Crystal record: CuPt4Al5 (P4/m)

CuPt4Al5 was modelled from IrPt4Al5 (P4/m; itself made from PtAl by substitution) by replacing Ir by Cu.

The geometry is from r2SCAN (our DFT code, 500 eV cutoff) under symmetry constraints. Values from PBEsol (our DFT code), the machine-learned potential PET-MAD-S 1.6 and TM (VASP) follow a separate relaxation.

Computing times, on virtual CPUs of a shared AMD EPYC server
Method | k-points | One run
r2SCAN (our DFT code) | 4×4×10 | 43 s on 1 CPU
r2SCAN (VASP) | 4×4×10 | not given
PBEsol (our DFT code) | 4×4×10 | 27 s on 1 CPU
TPSS (VASP) | 4×4×10 | not given
TM (VASP) | 4×4×10 | not given
HSE06 (our DFT code) | 4×4×10 | 56 s on 4 CPUs
HSE12s+SOC (our DFT code) | 4×4×10 | 2.9 min on 12 CPUs
PET-MAD-S 1.6 | n/a | under 1 s on 1 CPU
One run is the wall time to compute the 10-atom cell from scratch, at fixed geometry with those k-points, plus any analysis of its bands, orbitals and charges, which differs between methods.

TM is Tao and Mo's meta-GGA, which comes from an expansion of the density matrix. The density of states is a broadened average over interpolated bands, and can be 20% or more from the value at the Fermi level itself. The k-mesh alone can make changes of about 3% in the density of states, so its trend here is hardly resolved.

The crystal is tetragonal (P4/m). Its primitive cell in extended XYZ format, in Å:
10
Lattice="6.6583 0 0 0 6.6583 0 0 0 3.1883" pbc="T T T"
Al 0 0 0
Al 1.357 2.676 0
Al 2.676 5.302 0
Al 3.983 1.357 0
Al 5.302 3.983 0
Cu 3.329 3.329 1.594
Pt 5.947 2.001 1.594
Pt 0.711 4.657 1.594
Pt 2.001 0.711 1.594
Pt 4.657 5.947 1.594

Formation energy (eV/atom): r2SCAN gives −0.863, PBEsol gives −0.818, PET-MAD-S 1.6 gives −0.862, TM gives −0.770
Volume per atom (Å³): r2SCAN gives 14.13, PBEsol gives 14.05, PET-MAD-S 1.6 gives 14.20, TM gives 13.96
Bulk modulus (GPa): PBEsol gives 181, PET-MAD-S 1.6 gives 152
Density of states at E_F (states/eV per atom): r2SCAN gives 0.30, PBEsol gives 0.32, TM gives 0.32
Highest phonon at Γ (cm⁻¹): PBEsol gives 353, PET-MAD-S 1.6 gives 353

It has no band gap in r2SCAN. It has none in HSE06 or HSE12s+SOC either.

At 0 K, PBEsol finds an imaginary vibration in a supercell of 200 atoms, which may only come from too few k-points.